Relaxed structures: Ge4SeTe3

In Ge4SeTe3, one Se atom in 4 was replaced by P or Br. All runs used one cell of 32 atoms, in which the atoms and the lattice relaxed.

Ge4SeTe3 (Cm), relaxed in r2SCAN (VASP):
{"group": "Cm", "cell": {"a": 7.728, "b": 4.127, "c": 13.911, "beta": 103.73}, "sites": [["Ge", "2a", 0.0059, 0, 0.9875], ["Ge", "2a", 0.0122, 0.5, 0.5012], ["Ge", "2a", 0.2587, 0.5, 0.2444], ["Ge", "2a", 0.2682, 0, 0.7589], ["Se", "2a", 0.0784, 0.5, 0.8838], ["Te", "2a", 0.0909, 0, 0.3818], ["Te", "2a", 0.3369, 0, 0.1248], ["Te", "2a", 0.3439, 0.5, 0.6386]]}

Ge4SeTe3 (Cm), relaxed in LDA (VASP):
{"group": "Cm", "cell": {"a": 7.267, "b": 4.085, "c": 13.629, "beta": 101.4}, "sites": [["Ge", "2a", 0.0016, 0, 0.0129], ["Ge", "2a", 0.2415, 0.5, 0.2384], ["Ge", "2a", 0.2503, 0, 0.7548], ["Ge", "2a", 0.4973, 0, 0.497], ["Se", "2a", 0.4085, 0, 0.1181], ["Te", "2a", 0.1491, 0, 0.3614], ["Te", "2a", 0.1549, 0.5, 0.877], ["Te", "2a", 0.4017, 0.5, 0.6192]]}

Ge4SeTe3 (Cm), relaxed in N12 (VASP):
{"group": "Cm", "cell": {"a": 7.593, "b": 4.09, "c": 13.785, "beta": 103.34}, "sites": [["Ge", "2a", 0.233, 0.5, 0.2408], ["Ge", "2a", 0.2426, 0, 0.7554], ["Ge", "2a", 0.4895, 0, 0.4987], ["Ge", "2a", 0.4947, 0.5, 0.0128], ["Se", "2a", 0.4191, 0, 0.1165], ["Te", "2a", 0.1557, 0, 0.3616], ["Te", "2a", 0.162, 0.5, 0.875], ["Te", "2a", 0.4084, 0.5, 0.6182]]}

P substituting for Se in Ge4SeTe3 (Cm), 1 in 4, relaxed in r2SCAN (VASP):
32
Lattice="0 -8.1325 0 -7.7046 -4.0663 0.033 -4.448 0 -13.4717" pbc="T T T"
Ge -4.407 -8.133 -13.258
Ge -4.494 -4.066 -13.308
Ge -8.503 -5.942 -13.18
Ge -8.503 -2.19 -13.18
Se -5.37 -6.108 -11.895
Se -5.37 -2.024 -11.895
Se -9.374 -8.133 -11.847
P -9.465 -4.066 -11.845
Ge -7.507 -4.066 -10.326
Ge -11.07 -10.199 -10.247
Ge -7.348 -8.133 -10.233
Ge -11.07 -6.066 -10.247
Te -8.285 -10.167 -8.584
Te -4.408 -8.133 -8.614
Te -8.285 -6.098 -8.584
Te -4.391 -4.066 -8.631
Ge -6.11 -10.174 -6.767
Ge -2.318 -8.133 -6.766
Ge -6.11 -6.091 -6.767
Ge -2.309 -4.066 -6.809
Te -7.101 -8.133 -5.135
Te -3.31 -6.096 -5.133
Te -7.146 -4.066 -5.133
Te -3.31 -2.036 -5.133
Ge -4.973 -8.133 -3.276
Ge -5.037 -4.066 -3.292
Ge -1.19 -6.12 -3.249
Ge -1.19 -2.013 -3.249
Te -6.041 -10.17 -1.66
Te -6.041 -6.095 -1.66
Te -2.173 -8.133 -1.64
Te -2.21 -4.066 -1.635

P substituting for Se in Ge4SeTe3 (Cm), 1 in 4, relaxed in PBEsol (GPAW):
32
Lattice="0 -8.1026 0 -7.2579 -4.0513 -0.0701 -4.3702 0 -13.4212" pbc="T T T"
Ge -8.102 -5.927 -13.195
Ge -4.375 -4.051 -13.248
Ge -8.102 -2.176 -13.195
Ge -4.295 0 -13.189
Se -9.031 -8.103 -11.88
Se -5.356 -6.081 -11.852
P -9.114 -4.051 -11.868
Se -5.356 -2.021 -11.852
Ge -7.109 -4.051 -10.358
Ge -10.511 -10.162 -10.336
Ge -6.942 -8.103 -10.262
Ge -10.511 -6.043 -10.336
Te -7.967 -10.13 -8.629
Te -4.327 -8.103 -8.596
Te -7.967 -6.075 -8.629
Te -4.327 -4.051 -8.62
Ge -9.459 -8.103 -6.882
Ge -5.783 -6.074 -6.795
Ge -9.45 -4.051 -6.823
Ge -5.783 -2.029 -6.795
Te -6.846 -8.103 -5.17
Te -6.871 -4.051 -5.17
Te -3.24 -6.072 -5.131
Te -3.24 -2.031 -5.131
Ge -4.67 -8.103 -3.326
Ge -4.725 -4.051 -3.333
Ge -1.094 -6.112 -3.249
Ge -1.094 -1.991 -3.249
Te -5.774 -10.129 -1.704
Te -5.774 -6.076 -1.704
Te -2.16 -4.051 -1.654
Te -2.146 -8.103 -1.636

P substituting for Se in Ge4SeTe3 (Cm), 1 in 4, relaxed in LDA (VASP):
32
Lattice="0 -8.0829 0 -7.2291 -4.0415 -0.0731 -4.3586 0 -13.3789" pbc="T T T"
Ge -8.069 -5.916 -13.152
Ge -4.363 -4.041 -13.203
Ge -8.069 -2.167 -13.152
Ge -4.292 -8.083 -13.148
Se -9.002 -8.083 -11.844
Se -5.349 -6.066 -11.813
P -9.075 -4.041 -11.831
Se -5.349 -2.017 -11.813
Ge -10.474 -10.137 -10.311
Ge -10.474 -6.029 -10.311
Ge -7.074 -4.041 -10.331
Ge -6.912 -8.083 -10.238
Te -7.941 -10.105 -8.607
Te -4.317 -8.083 -8.571
Te -7.941 -6.06 -8.607
Te -4.316 -4.041 -8.594
Ge -9.421 -8.083 -6.864
Ge -5.764 -6.059 -6.78
Ge -9.411 -4.041 -6.807
Ge -5.764 -2.024 -6.78
Te -6.826 -8.083 -5.155
Te -6.847 -4.041 -5.155
Te -3.23 -6.057 -5.114
Te -3.23 -2.026 -5.114
Ge -4.655 -8.083 -3.315
Ge -4.704 -4.041 -3.323
Ge -1.086 -6.096 -3.24
Ge -1.086 -1.987 -3.24
Te -5.754 -10.105 -1.696
Te -5.754 -6.061 -1.696
Te -2.142 -8.083 -1.628
Te -2.154 -4.041 -1.648

P substituting for Se in Ge4SeTe3 (Cm), 1 in 4, relaxed in N12 (VASP):
32
Lattice="0 -8.0433 0 -7.571 -4.0217 0.0267 -4.3816 0 -13.384" pbc="T T T"
Ge -4.425 -4.022 -13.214
Ge -8.378 -5.858 -13.089
Ge -11.856 -4.022 -13.098
Ge -8.378 -2.185 -13.089
Se -9.232 -8.043 -11.779
Se -5.301 -6.04 -11.815
P -9.377 -4.022 -11.781
Se -5.301 -2.003 -11.815
Ge -7.408 -4.022 -10.296
Ge -10.868 -10.083 -10.186
Ge -7.21 -8.043 -10.177
Ge -10.868 -6.004 -10.186
Te -4.34 -8.043 -8.568
Te -4.329 -4.022 -8.582
Te -8.147 -10.058 -8.542
Te -8.147 -6.028 -8.542
Ge -2.264 -4.022 -6.779
Ge -2.277 -8.043 -6.73
Ge -5.992 -6.025 -6.714
Ge -5.992 -2.019 -6.714
Te -6.973 -8.043 -5.097
Te -3.264 -6.028 -5.113
Te -7.037 -4.022 -5.101
Te -3.264 -2.016 -5.113
Ge -4.945 -4.022 -3.275
Ge -4.855 -8.043 -3.241
Ge -1.17 -6.058 -3.224
Ge -1.17 -1.986 -3.224
Te -5.948 -10.061 -1.659
Te -5.948 -6.026 -1.659
Te -2.136 -8.043 -1.623
Te -2.187 -4.022 -1.624

Br substituting for Se in Ge4SeTe3 (Cm), 1 in 4, relaxed in r2SCAN (VASP):
32
Lattice="0 -8.2823 0 -7.7817 -4.1412 0.0405 -4.4807 0 -13.4793" pbc="T T T"
Ge -8.354 -10.151 -13.439
Ge -8.354 -6.414 -13.439
Ge -4.59 -8.282 -13.303
Ge -4.582 -4.141 -13.313
Se -9.295 -8.282 -11.932
Se -5.493 -6.215 -11.901
Br -9.395 -4.141 -11.871
Se -5.493 -2.068 -11.901
Ge -7.293 -8.282 -10.199
Ge -3.511 -6.201 -10.216
Ge -3.511 -2.081 -10.216
Ge -7.159 -4.141 -10.025
Te -8.322 -10.352 -8.577
Te -4.47 -8.282 -8.595
Te -8.322 -6.213 -8.577
Te -4.547 -4.141 -8.578
Ge -2.324 -8.282 -6.751
Ge -6.247 -10.349 -6.711
Ge -6.247 -6.215 -6.711
Ge -2.347 -4.141 -6.686
Te -7.328 -8.282 -5.09
Te -3.353 -6.215 -5.136
Te -7.249 -4.141 -5.105
Te -3.353 -2.068 -5.136
Ge -5.16 -8.282 -3.278
Ge -1.207 -6.167 -3.34
Ge -5.103 -4.141 -3.272
Ge -1.207 -2.116 -3.34
Te -6.1 -10.341 -1.655
Te -2.268 -8.282 -1.651
Te -6.1 -6.223 -1.655
Te -2.203 -4.141 -1.695

Br substituting for Se in Ge4SeTe3 (Cm), 1 in 4, relaxed in PBEsol (GPAW):
32
Lattice="0 -8.1898 0 -7.3516 -4.0949 -0.0612 -4.4089 0 -13.4293" pbc="T T T"
Ge -8.008 -10.066 -13.407
Ge -8.008 -6.314 -13.407
Ge -4.47 -8.19 -13.269
Ge -4.455 -4.095 -13.253
Se -9.098 -8.19 -11.91
Se -5.468 -6.14 -11.855
Br -9.127 -4.095 -11.894
Se -5.468 -2.05 -11.855
Ge -6.999 -8.19 -10.248
Ge -3.358 -6.123 -10.198
Ge -3.358 -2.067 -10.198
Ge -6.834 -4.095 -10.101
Te -8.072 -10.236 -8.613
Te -4.399 -8.19 -8.579
Te -8.072 -6.144 -8.613
Te -4.404 -4.095 -8.547
Ge -5.899 -6.132 -6.786
Ge -9.563 -4.095 -6.808
Ge -5.899 -2.058 -6.786
Ge -9.519 -8.19 -6.719
Te -6.98 -4.095 -5.155
Te -6.984 -8.19 -5.149
Te -3.305 -6.146 -5.123
Te -3.305 -2.044 -5.123
Ge -8.436 -10.173 -3.416
Ge -8.436 -6.206 -3.416
Ge -4.806 -8.19 -3.292
Ge -4.794 -4.095 -3.312
Te -5.871 -10.237 -1.695
Te -2.193 -8.19 -1.7
Te -5.871 -6.143 -1.695
Te -2.193 -4.095 -1.683

Br substituting for Se in Ge4SeTe3 (Cm), 1 in 4, relaxed in LDA (VASP):
32
Lattice="0 -8.1656 0 -7.31 -4.0828 -0.071 -4.4017 0 -13.3838" pbc="T T T"
Ge -7.977 -10.046 -13.355
Ge -7.977 -6.285 -13.355
Ge -4.458 -8.166 -13.222
Ge -4.444 -4.083 -13.202
Se -9.073 -8.166 -11.872
Br -9.098 -4.083 -11.862
Se -5.458 -6.123 -11.816
Se -5.458 -2.043 -11.816
Ge -10.652 -10.185 -10.241
Ge -6.971 -8.166 -10.224
Ge -10.652 -6.146 -10.241
Ge -6.808 -4.083 -10.089
Te -8.042 -10.207 -8.597
Te -4.387 -8.166 -8.559
Te -8.042 -6.124 -8.597
Te -4.392 -4.083 -8.527
Ge -5.866 -6.116 -6.77
Ge -9.516 -4.083 -6.798
Ge -5.866 -2.049 -6.77
Ge -9.472 -8.166 -6.715
Te -6.954 -8.166 -5.14
Te -3.297 -6.127 -5.107
Te -6.951 -4.083 -5.144
Te -3.297 -2.039 -5.107
Ge -8.388 -10.149 -3.409
Ge -8.388 -6.183 -3.409
Ge -4.781 -8.166 -3.289
Ge -4.769 -4.083 -3.303
Te -5.844 -10.207 -1.689
Te -2.186 -8.166 -1.689
Te -5.844 -6.124 -1.689
Te -2.189 -4.083 -1.672

Br substituting for Se in Ge4SeTe3 (Cm), 1 in 4, relaxed in N12 (VASP):
32
Lattice="0 -8.1993 0 -7.6722 -4.0996 0.0326 -4.4306 0 -13.373" pbc="T T T"
Ge -8.25 -10.029 -13.338
Ge -8.25 -6.37 -13.338
Ge -4.53 -8.199 -13.192
Ge -4.528 -4.1 -13.205
Se -9.21 -8.199 -11.835
Se -5.45 -6.152 -11.807
Br -9.293 -4.1 -11.795
Se -5.45 -2.048 -11.807
Ge -7.195 -8.199 -10.121
Ge -3.467 -6.145 -10.139
Ge -3.467 -2.054 -10.139
Ge -7.032 -4.1 -9.939
Te -8.218 -10.249 -8.511
Te -4.428 -8.199 -8.524
Te -8.218 -6.15 -8.511
Te -4.484 -4.1 -8.509
Ge -6.157 -10.253 -6.666
Ge -2.288 -8.199 -6.695
Ge -6.157 -6.145 -6.666
Ge -2.284 -4.1 -6.619
Te -7.227 -8.199 -5.061
Te -3.315 -6.15 -5.096
Te -7.163 -4.1 -5.075
Te -3.315 -2.049 -5.096
Ge -1.18 -6.09 -3.317
Ge -5.03 -4.1 -3.251
Ge -1.18 -2.11 -3.317
Ge -5.072 -8.199 -3.247
Te -6.031 -10.235 -1.652
Te -2.232 -8.199 -1.655
Te -6.031 -6.164 -1.652
Te -2.189 -4.1 -1.686
